Computed properties of V3Ta2WC6 (P4mm)

V3Ta2WC6 was derived from V3Ta2NbC6 (P4mm; itself made from TaC by substitution) by replacing Nb by W.

We optimised the atoms and lattice with plane-wave r2SCAN in our DFT code, keeping the symmetry. For comparison we relaxed it with the hybrid HSE06 (our DFT code) and PBEsol (our DFT code).

Computing times, on virtual CPUs of a shared AMD EPYC server
Method | k-points | One run
r2SCAN (our DFT code) | 10×10×3 | 58 s on 1 CPU
r2SCAN (VASP) | 10×10×3 | not given
PBEsol (our DFT code) | 10×10×3 | 36 s on 1 CPU
r2SCAN+SOC (our DFT code) | 10×10×3 | 89 s on 2 CPUs
OFR2 (VASP) | 10×10×3 | not given
HSE06 (our DFT code) | 10×10×3 | 74 s on 6 CPUs
HSE12 (our DFT code) | 10×10×3 | 73 s on 6 CPUs
PBEsol+DMFT (w2dynamics) | 12×12×4 | not given
One run is the wall time to compute the 12-atom cell from scratch, at fixed geometry with those k-points, plus any analysis of its bands, orbitals and charges, which differs between methods. DMFT's k-points and times are for primitive cells, which can have fewer atoms, and one run covers its bands and all the iterations of its loop.

The formation energy's elemental references include diamond-cubic C. HSE06 tends to make a metal's bands too wide and its moments too large, so a GGA is often nearer to measurement. The density of states is a broadened average over interpolated bands, and can be 20% or more from the value at the Fermi level itself.

data_V3Ta2WC6
_symmetry_space_group_name_H-M 'P4mm'
_symmetry_Int_Tables_number 99
_cell_length_a 3.05
_cell_length_b 3.05
_cell_length_c 12.972
_cell_angle_alpha 90
_cell_angle_beta 90
_cell_angle_gamma 90
loop_
_atom_site_label
_atom_site_fract_x
_atom_site_fract_y
_atom_site_fract_z
C1 0 0 0.1644
C2 0.5 0.5 0.3319
C3 0 0 0.5029
C4 0.5 0.5 0.6727
C5 0 0 0.8299
C6 0.5 0.5 0.9979
V1 0.5 0.5 0.1688
V2 0 0 0.6753
V3 0.5 0.5 0.8255
W1 0 0 0.3229
Ta1 0 0 0.9977
Ta2 0.5 0.5 0.5101

Method | Formation energy (eV/atom) | Volume per atom (Å³) | Bulk modulus (GPa) | Density of states within 0.4 eV of E_F (states/eV per atom)
r2SCAN | −0.490 | 10.06 | n/a | 0.46
HSE06 | −0.451 | 9.89 | n/a | 0.34
PBEsol | −0.438 | 9.88 | 329 | 0.47

It has no band gap in r2SCAN, and the states at the Fermi level are mainly V d. It has none in HSE06 or HSE12 either. Dynamical mean-field theory (PBEsol+DMFT in w2dynamics; U = 4.9 eV and J = 0.64 eV on V d) describes the paramagnet at 600 K. Such results depend on U and J. The paramagnet is a Fermi liquid. It has a mass enhancement of 1.2 and no large unscreened d moment.

At 0 K, PBEsol finds an imaginary vibration in a supercell of 384 atoms, which may only come from too few k-points.